Computed properties of ScTa2Fe (P4/mmm)

ScTa2Fe was built from HfTi2Fe (P4/mmm; itself made from CoFe by substitution) by replacing Ti by Ta, then replacing Hf by Sc.

How was it computed?
The geometry is from LDA (VASP, 500 eV cutoff) under symmetry constraints. Single-point runs followed with r2SCAN+rVV10 (VASP) and PBE (GPAW). Values from the machine-learned potential SevenNet-l3i5 follow a separate relaxation.

Computing times, on virtual CPUs of a shared server
Method | k-points | One run
LDA (VASP) | 13×13×6 | not given
PBE (GPAW) | 13×13×6 | 6.9 min on 2 CPUs
r2SCAN+rVV10 (VASP) | 13×13×6 | not given
SevenNet-l3i5 | n/a | under 1 s on 1 CPU
One run is the wall time to compute the 4-atom cell from scratch, at fixed geometry with those k-points, plus any analysis of its bands, orbitals and charges, which differs between methods.

The density of states is a broadened average over interpolated bands, and can be 20% or more from the value at the Fermi level itself. The Fermi velocity is from interpolated bands, which at times puts it 10 to 20% too low. Bulk ScTa2Fe was computed with parallel spins. At its relaxed geometry under LDA, the lower of two antiparallel starts ends within 15 meV per magnetic atom, so the true order is left open.

Where are the atoms?
The crystal is tetragonal (P4/mmm). Its primitive cell in extended XYZ format, in Å:
4
Lattice="2.9841 0 0 0 2.9841 0 0 0 7.2496" pbc="T T T"
Ta 1.492 1.492 1.497
Ta 1.492 1.492 5.753
Fe 0 0 0
Sc 0 0 3.625

What does the calculation predict?
Property | LDA | SevenNet-l3i5 | r2SCAN+rVV10 | PBE
Formation energy (eV/atom) | 0.028 | 0.009 | n/a | n/a
Spin moment per atom (μB) | 0.13 | n/a | 0.33 | 0.22
Volume per atom (Å³) | 16.14 | 17.57 | n/a | n/a
Bulk modulus (GPa) | n/a | 144 | n/a | n/a
Density of states at E_F (states/eV per atom) | 1.05 | n/a | 0.73 | 0.92
Mean Fermi velocity (10⁵ m/s) | 2.8 | n/a | 3.7 | 3.3

It has no band gap in LDA, and the states at the Fermi level are mainly Fe d and Ta d.

What is known of its stability?
At 0 K, SevenNet-l3i5 finds it unstable, with imaginary vibration in a supercell of 64 atoms (down to 83i cm⁻¹). In LDA it is unstable against its elements.